Relaxed structures: ZnGeO2

Hydrostatic pressure was applied to ZnGeO2. The atoms and the lattice relaxed at each pressure.

ZnGeO2 (C2/m), at 1.5 GPa, relaxed in rev-vdW-DF2 (VASP):
{"group": "C2/m", "cell": {"a": 4.405, "b": 4.255, "c": 10.057, "beta": 91.72}, "sites": [["Ge", "4i", 0.1803, 0, 0.3715], ["O", "4i", 0.2445, 0, 0.5697], ["O", "4i", 0.2455, 0, 0.8935], ["Zn", "4i", 0.2383, 0.5, 0.8972]]}

ZnGeO2 (C2/m), at 3 GPa, relaxed in rev-vdW-DF2 (VASP):
{"group": "C2/m", "cell": {"a": 4.386, "b": 4.245, "c": 9.955, "beta": 92.02}, "sites": [["Ge", "4i", 0.1795, 0, 0.3704], ["O", "4i", 0.2444, 0, 0.8926], ["O", "4i", 0.246, 0, 0.5704], ["Zn", "4i", 0.2365, 0.5, 0.8963]]}

ZnGeO2 (C2/m), at 4.5 GPa, relaxed in rev-vdW-DF2 (VASP):
{"group": "C2/m", "cell": {"a": 4.368, "b": 4.236, "c": 9.871, "beta": 92.3}, "sites": [["Ge", "4i", 0.1787, 0, 0.3694], ["O", "4i", 0.2434, 0, 0.8919], ["O", "4i", 0.2473, 0, 0.571], ["Zn", "4i", 0.235, 0.5, 0.8957]]}

ZnGeO2 (C2/m), at 6 GPa, relaxed in rev-vdW-DF2 (VASP):
{"group": "C2/m", "cell": {"a": 4.353, "b": 4.226, "c": 9.798, "beta": 92.57}, "sites": [["Ge", "4i", 0.1778, 0, 0.3685], ["O", "4i", 0.2425, 0, 0.8912], ["O", "4i", 0.2485, 0, 0.5715], ["Zn", "4i", 0.2334, 0.5, 0.8951]]}
